Relaxed structures: VSn3S4Se4

In VSn3S4Se4, one S atom in 8 (next to 3 Sn) was replaced by Sb, Te or Bi. All runs used one cell of 24 atoms, in which the atoms and the lattice relaxed.

VSn3S4Se4 (P2/m), spin-polarized, relaxed in r2SCAN+D3(BJ):
{"group": "P2/m", "cell": {"a": 6.407, "b": 3.655, "c": 12.03, "beta": 91.46}, "sites": [["S", "2m", 0.3078, 0, 0.8882], ["S", "2m", 0.3267, 0, 0.3788], ["Se", "2n", 0.1572, 0.5, 0.126], ["Se", "2n", 0.1734, 0.5, 0.6349], ["Sn", "1c", 0, 0, 0.5], ["Sn", "1e", 0.5, 0.5, 0], ["Sn", "1h", 0.5, 0.5, 0.5], ["V", "1a", 0, 0, 0]]}

VSn3S4Se4 (P2/m), spin-polarized, relaxed in rVV10:
{"group": "P2/m", "cell": {"a": 6.577, "b": 3.764, "c": 11.635, "beta": 91.27}, "sites": [["S", "2m", 0.2909, 0, 0.8846], ["S", "2m", 0.3281, 0, 0.3722], ["Se", "2n", 0.1525, 0.5, 0.1298], ["Se", "2n", 0.1727, 0.5, 0.6421], ["Sn", "1c", 0, 0, 0.5], ["Sn", "1e", 0.5, 0.5, 0], ["Sn", "1h", 0.5, 0.5, 0.5], ["V", "1a", 0, 0, 0]]}

Sb substituting for S (next to 3 Sn) in VSn3S4Se4 (P2/m), 1 in 8, spin-polarized, relaxed in r2SCAN+D3(BJ):
24
Lattice="0.0744 -7.5592 0.0798 6.4076 -3.8433 -0.233 -0.5095 3.6604 12.0555" pbc="T T T"
Sn 3.299 -5.734 -0.01
V 0.196 -0.156 0.124
S 4.706 -7.626 1.184
S 4.597 -3.918 1.18
Se 1.222 -2.005 1.457
Se 1.272 -5.851 1.755
Sb 2.615 -7.384 3.529
Se 4.807 -5.843 4.089
Se 4.589 -1.907 4.313
S 1.626 -3.665 4.674
Sn 6.102 -3.917 5.768
Sn 5.936 -7.636 5.895
Sn 2.679 -5.734 6.009
Sn 2.873 -2.199 6.339
S 4.047 -4.085 7.417
S 3.881 -7.644 7.462
Se 0.661 -5.662 7.735
Se 0.697 -1.997 7.776
Se 4.926 -1.985 10.289
Se 5.233 -5.84 10.564
S 1.553 -0.137 10.734
S 1.659 -3.929 10.75
V 5.918 -3.644 11.612
Sn 2.992 -5.846 11.954

Sb substituting for S (next to 3 Sn) in VSn3S4Se4 (P2/m), 1 in 8, spin-polarized, relaxed in rVV10:
24
Lattice="0.098 -7.7788 0.0974 6.5902 -3.9721 -0.1889 -0.473 3.739 11.9059" pbc="T T T"
V 0.181 -0.179 0.178
S 4.907 -7.828 1.163
S 4.81 -4.002 1.178
Se 1.207 -2.067 1.479
Se 1.269 -6.106 1.813
Sb 2.773 -7.65 3.524
Se 5.008 -6.065 4.019
Se 4.763 -2.003 4.231
S 1.761 -3.839 4.61
Sn 6.327 -4.065 5.754
Sn 6.185 -7.905 5.87
Sn 2.84 -5.941 6.057
Sn 3.016 -2.301 6.309
S 4.22 -4.212 7.445
S 4.09 -7.911 7.498
Se 0.726 -5.847 7.746
Se 0.773 -2.063 7.747
Se 5.153 -2.075 10.168
Se 5.493 -6.006 10.439
S 1.616 -4.079 10.615
S 1.511 -0.142 10.553
V 6.118 -3.77 11.507
Sn 3.104 -6.009 11.753
Sn 2.88 -2.128 11.857

Te substituting for S (next to 3 Sn) in VSn3S4Se4 (P2/m), 1 in 8, spin-polarized, relaxed in r2SCAN+D3(BJ):
24
Lattice="0 -7.3983 0 6.45 -3.6992 -0.0442 -0.0807 3.6992 12.1175" pbc="T T T"
Sn 3.224 -9.228 0.017
Sn 3.224 -5.568 0.017
V 0.099 -7.398 0.053
S 4.487 -7.398 1.274
S 4.44 -3.699 1.282
Se 0.937 -5.523 1.436
Se 0.937 -1.876 1.436
Te 2.113 0 4.24
Se 5.334 -5.533 4.484
Se 5.334 -1.866 4.484
S 2.112 -3.699 4.671
Sn 3.205 -5.526 6.114
Sn -0.032 -3.699 6.115
Sn 6.399 -3.699 6.103
Sn 3.205 -1.873 6.114
S 4.281 -7.398 7.543
S 4.28 -3.699 7.568
Se 1.057 -5.547 7.737
Se 1.057 -1.851 7.737
Se 5.338 -5.567 10.531
Se 5.338 -1.832 10.531
S 1.93 -3.699 10.749
S 1.914 0 10.766
V 6.3 -3.699 11.761

Te substituting for S (next to 3 Sn) in VSn3S4Se4 (P2/m), 1 in 8, spin-polarized, relaxed in rVV10:
24
Lattice="0 -7.6255 0 6.6368 -3.8127 -0.0299 -0.0581 3.8127 11.8415" pbc="T T T"
V 0.096 0 0.208
S 4.698 -3.813 1.248
S 4.71 -7.625 1.278
Se 0.941 -5.726 1.476
Se 0.941 -1.9 1.476
Te 2.234 0 4.088
Se 5.516 -5.697 4.325
Se 5.516 -1.929 4.325
S 2.199 -3.813 4.506
Sn 3.329 -5.689 5.985
Sn -0.006 -3.813 5.97
Sn 3.329 -1.936 5.985
Sn -0.019 0 5.995
S 4.435 -7.625 7.447
S 4.422 -3.813 7.462
Se 1.108 -5.719 7.627
Se 1.108 -1.907 7.627
Se 5.562 -5.713 10.253
Se 5.562 -1.912 10.253
S 1.852 -3.813 10.476
S 1.813 0 10.499
V 6.426 -3.813 11.453
Sn 3.239 -5.651 11.825
Sn 3.239 -1.974 11.825

Bi substituting for S (next to 3 Sn) in VSn3S4Se4 (P2/m), 1 in 8, spin-polarized, relaxed in r2SCAN+D3(BJ):
24
Lattice="-0.0593 -7.523 -0.0521 6.3487 -3.7105 -0.2594 -0.3741 3.8383 12.2102" pbc="T T T"
Sn 3.129 -9.357 -0.17
V 0.099 -7.361 0.053
S 4.493 -7.472 1.085
S 4.491 -3.632 1.121
Se 1.159 -5.55 1.425
Se 1.125 -1.767 1.584
Bi 2.532 -7.693 3.386
Se 4.823 -1.779 4.131
Se 4.565 -5.671 4.327
S 1.627 -3.898 4.686
Sn 5.86 -7.497 5.846
Sn 6.113 -3.675 5.839
Sn 2.668 -1.814 6.051
Sn 2.868 -5.36 6.371
S 3.826 -7.447 7.448
S 4.028 -3.481 7.458
Se 0.678 -5.577 7.782
Se 0.616 -1.944 7.755
Se 4.933 -5.546 10.378
Se 5.205 -1.757 10.584
S 1.629 -3.643 10.751
S 1.619 0.07 10.784
Sn 2.966 -1.755 11.962
V -0.394 -0.185 11.992

Bi substituting for S (next to 3 Sn) in VSn3S4Se4 (P2/m), 1 in 8, spin-polarized, relaxed in rVV10:
24
Lattice="-0.0966 -7.7576 -0.09 6.4939 -3.7973 -0.2346 -0.2876 4.0178 12.0884" pbc="T T T"
V 0.048 -7.588 0.089
S 4.651 -7.712 1.004
S 4.669 -3.774 1.113
Se 1.076 -5.699 1.395
Se 1.111 -1.701 1.693
Bi 2.611 -7.834 3.354
Se 5.002 -1.735 4.039
Se 4.738 -5.761 4.222
S 1.752 -3.938 4.586
Sn 6.064 -7.647 5.763
Sn 6.325 -3.712 5.789
Sn 2.825 -1.822 6.064
Sn 2.997 -5.462 6.31
S 3.982 -7.617 7.413
S 4.19 -3.56 7.458
Se 0.738 -5.709 7.719
Se 0.678 -1.957 7.726
Se 5.12 -5.694 10.208
Se 5.442 -1.789 10.449
S 1.571 -3.709 10.606
S 1.572 0.12 10.627
V 6.083 -3.996 11.545
Sn 3.051 -1.785 11.748
Sn 2.916 2.098 11.957
